Relaxed structures: MgRhNiIn

Films of MgRhNiIn with (110) faces were cut to different thicknesses. Each has the bulk's composition, and bare surfaces. The in-plane lattice was held at the bulk's, and all atoms relaxed.

MgRhNiIn (F-43m), relaxed in r2SCAN+rVV10:
{"group": "F-43m", "cell": {"a": 6.196}, "sites": [["In", "4b", 0, 0, 0.5], ["Mg", "4a", 0, 0, 0], ["Ni", "4c", 0.25, 0.25, 0.25], ["Rh", "4d", 0.25, 0.25, 0.75]]}

The (110) surface of MgRhNiIn (F-43m), 4.4 Å film, relaxed in r2SCAN:
8
Lattice="6.2187 0 0 0 4.3973 0 0 0 15.1906" pbc="T T F"
Mg 3.074 2.199 6.197
In 0.003 2.199 6.265
Rh 1.439 0 6.843
Ni 4.813 0 6.836
Rh 4.548 2.199 8.347
Ni 1.703 2.199 8.355
In 3.112 0 8.926
Mg 6.183 0 8.994

The (110) surface of MgRhNiIn (F-43m), 4.4 Å film, relaxed in PBEsol:
8
Lattice="6.196 0 0 0 4.3812 0 0 0 15.1906" pbc="T T F"
Mg 3.065 2.191 6.178
In 0.001 2.191 6.271
Ni 4.802 0 6.849
Rh 1.426 0 6.851
Ni 1.704 2.191 8.341
Rh 4.524 2.191 8.34
In 3.099 0 8.92
Mg 6.163 0 9.012

The (110) surface of MgRhNiIn (F-43m), 4.4 Å film, relaxed in r2SCAN+rVV10:
8
Lattice="6.1961 0 0 0 4.3813 0 0 0 15.1906" pbc="T T F"
Mg 3.064 2.191 6.185
In 0.002 2.191 6.258
Rh 1.436 0 6.848
Ni 4.793 0 6.842
Ni 1.694 2.191 8.349
Rh 4.534 2.191 8.343
In 3.1 0 8.933
Mg 6.162 0 9.006

The (110) surface of MgRhNiIn (F-43m), 6.6 Å film, relaxed in r2SCAN:
12
Lattice="6.2187 0 0 0 4.3973 0 0 0 17.3812" pbc="T T F"
Mg 3.092 2.199 6.424
In 6.186 2.199 6.351
Rh 1.475 0 6.623
Ni 4.77 0 6.703
Mg 0.036 0 8.691
In 3.106 0 8.691
Ni 1.559 2.199 8.691
Rh 4.674 2.199 8.691
Ni 4.77 0 10.678
Rh 1.475 0 10.758
Mg 3.092 2.199 10.957
In 6.186 2.199 11.031

The (110) surface of MgRhNiIn (F-43m), 6.6 Å film, relaxed in PBEsol:
12
Lattice="6.196 0 0 0 4.3812 0 0 0 17.3812" pbc="T T F"
Mg 3.083 2.191 6.408
In 6.165 2.191 6.366
Rh 1.469 0 6.626
Ni 4.752 0 6.713
Mg 0.036 0 8.691
In 3.091 0 8.691
Ni 1.563 2.191 8.691
Rh 4.647 2.191 8.691
Ni 4.752 0 10.669
Rh 1.469 0 10.755
Mg 3.083 2.191 10.973
In 6.165 2.191 11.015

The (110) surface of MgRhNiIn (F-43m), 6.6 Å film, relaxed in r2SCAN+rVV10:
12
Lattice="6.1961 0 0 0 4.3813 0 0 0 17.3812" pbc="T T F"
Mg 3.083 2.191 6.414
In 6.163 2.191 6.356
Rh 1.473 0 6.627
Ni 4.748 0 6.707
Mg 0.034 0 8.691
In 3.095 0 8.691
Ni 1.553 2.191 8.691
Rh 4.657 2.191 8.691
Ni 4.748 0 10.675
Rh 1.473 0 10.754
Mg 3.083 2.191 10.968
In 6.163 2.191 11.025

The (110) surface of MgRhNiIn (F-43m), 8.8 Å film, relaxed in r2SCAN:
16
Lattice="6.2187 0 0 0 4.3973 0 0 0 19.5718" pbc="T T F"
Mg 3.081 2.199 6.333
In 6.196 2.199 6.276
Rh 1.465 0 6.677
Ni 4.783 0 6.743
Ni 1.543 2.199 8.603
Rh 4.679 2.199 8.575
In 3.104 0 8.745
Mg 0.023 0 8.808
Mg 3.132 2.199 10.763
In 6.214 2.199 10.827
Rh 1.569 0 10.997
Ni 4.653 0 10.969
Ni 1.673 2.199 12.829
Rh 4.574 2.199 12.895
Mg 6.191 0 13.239
In 3.087 0 13.296

The (110) surface of MgRhNiIn (F-43m), 8.8 Å film, relaxed in PBEsol:
16
Lattice="6.196 0 0 0 4.3812 0 0 0 19.5718" pbc="T T F"
Mg 3.071 2.191 6.317
In 6.176 2.191 6.283
Rh 1.455 0 6.696
Ni 4.769 0 6.763
Ni 1.541 2.191 8.588
Rh 4.657 2.191 8.56
Mg 0.022 0 8.826
In 3.091 0 8.759
Mg 3.12 2.191 10.746
In 6.189 2.191 10.812
Rh 1.559 0 11.012
Ni 4.639 0 10.984
Ni 1.671 2.191 12.809
Rh 4.553 2.191 12.876
In 3.078 0 13.289
Mg 6.169 0 13.255

The (110) surface of MgRhNiIn (F-43m), 8.8 Å film, relaxed in r2SCAN+rVV10:
16
Lattice="6.1961 0 0 0 4.3813 0 0 0 19.5718" pbc="T T F"
Mg 3.072 2.191 6.323
In 6.173 2.191 6.281
Rh 1.463 0 6.687
Ni 4.76 0 6.751
Ni 1.54 2.191 8.603
Rh 4.661 2.191 8.575
Mg 0.023 0 8.812
In 3.093 0 8.753
Mg 3.121 2.191 10.76
In 6.191 2.191 10.819
Rh 1.563 0 10.997
Ni 4.638 0 10.969
Ni 1.662 2.191 12.821
Rh 4.561 2.191 12.885
Mg 6.17 0 13.249
In 3.075 0 13.29
